Sb8Te4SeS7 (Pm)

Sb8Te4SeS7 was built from Sb2Se3 (Pnma) by replacing 58.3% of the Se by S in an ordered pattern, then replacing 80% of the Se by Te in an ordered pattern.

How was it computed?
PBE+D3(BJ): plane-wave DFT (VASP), gave the structure
HSE06@PBE: hybrid DFT (GPAW), at the PBE+D3(BJ) geometry

Computing times, on virtual CPUs of a shared server
Method | k-points | One run
PBE+D3(BJ) (VASP) | 2×6×2 | not given
r2SCAN+rVV10 (VASP) | 2×6×2 | not given
HSE06@PBE (GPAW) | 1×3×1 | 73 s on 6 CPUs
One run is the wall time to compute the 20-atom cell from scratch, at fixed geometry with those k-points, plus any analysis of its bands, orbitals and charges, which differs between methods.

The HSE06@PBE k-mesh misses a band edge, which was reached by a step of 0.09 eV along the PBE+D3(BJ) bands. Spin-orbit coupling is left out of the properties listed below, though the crystal holds Te. The formation energy's elemental references include the S8 molecule. In PBE+D3(BJ), the conduction edge lies off the points of symmetry and was only roughly located, which at times puts the electron mass 10% or more off.

Where are the atoms?
The crystal is monoclinic (Pm). Its primitive cell in extended XYZ format, in Å:
20
Lattice="-0.0327 0 -11.1183 0 3.9831 0 11.9714 0 0.0318" pbc="T T T"
S 11.478 2.987 -9.689
S 0.402 0.996 -1.472
S 6.459 0.996 -4.065
S 5.523 2.987 -6.93
S 7.316 2.987 -10.45
S 4.645 0.996 -0.561
S 10.568 0.996 -4.933
Te 2.687 0.996 -8.999
Te 9.18 2.987 -2.182
Te 3.252 2.987 -3.286
Te 8.701 0.996 -7.727
Se 1.472 2.987 -6.165
Sb 1.681 2.987 -10.945
Sb 10.185 0.996 -0.245
Sb 4.26 0.996 -5.24
Sb 7.727 2.987 -5.761
Sb 0.199 0.996 -7.509
Sb 11.69 2.987 -3.699
Sb 5.766 2.987 -1.791
Sb 6.196 0.996 -9.214

What does the calculation predict?
Property | Method and value
Band gap (eV) | PBE+D3(BJ) gives 0.45, HSE06@PBE gives 0.80
Formation energy (eV/atom) | PBE+D3(BJ) gives −0.250
Volume per atom (Å³) | PBE+D3(BJ) gives 26.51
Harmonic-mean electron mass (m_e) | PBE+D3(BJ) gives 0.258

In PBE+D3(BJ) the gap is nearly direct; the valence edge is mainly Te p and S p.